Relaxed structures: Zr2OsCu

Films of Zr2OsCu with (110) faces were cut to different thicknesses. Each has the bulk's composition, and bare surfaces. The in-plane lattice was held at the bulk's, and all atoms relaxed.

The (110) surface of Zr2OsCu (P4/mmm), 4.6 Å film, relaxed in PBE (VASP):
8
Lattice="6.6394 0 0 0 4.6112 0 0 0 15.3055" pbc="T T F"
Zr 1.792 0 6.47
Zr 4.847 0 6.47
Os 3.32 2.306 6.679
Cu 0 2.306 6.826
Cu 0 0 8.48
Os 3.32 0 8.626
Zr 1.792 2.306 8.835
Zr 4.847 2.306 8.835

The (110) surface of Zr2OsCu (P4/mmm), 6.9 Å film, relaxed in PBE (VASP):
12
Lattice="6.6394 0 0 0 4.6112 0 0 0 17.6111" pbc="T T F"
Zr 1.796 0 6.452
Zr 4.844 0 6.452
Cu 0 2.306 6.67
Os 3.32 2.306 6.657
Cu 0 0 8.806
Os 3.32 0 8.806
Zr 1.694 2.306 8.806
Zr 4.945 2.306 8.806
Cu 0 2.306 10.941
Os 3.32 2.306 10.954
Zr 1.796 0 11.159
Zr 4.844 0 11.159

The (110) surface of Zr2OsCu (P4/mmm), 9.2 Å film, relaxed in PBE (VASP):
16
Lattice="6.6394 0 0 0 4.6112 0 0 0 19.9166" pbc="T T F"
Zr 1.801 0 6.407
Zr 4.839 0 6.407
Cu 0 2.306 6.68
Os 3.32 2.306 6.68
Cu 0 0 8.547
Os 3.32 0 8.784
Zr 1.678 2.306 8.803
Zr 4.961 2.306 8.803
Zr 1.678 0 11.114
Zr 4.961 0 11.114
Os 3.32 2.306 11.132
Cu 0 2.306 11.37
Cu 0 0 13.237
Os 3.32 0 13.237
Zr 1.801 2.306 13.51
Zr 4.839 2.306 13.51
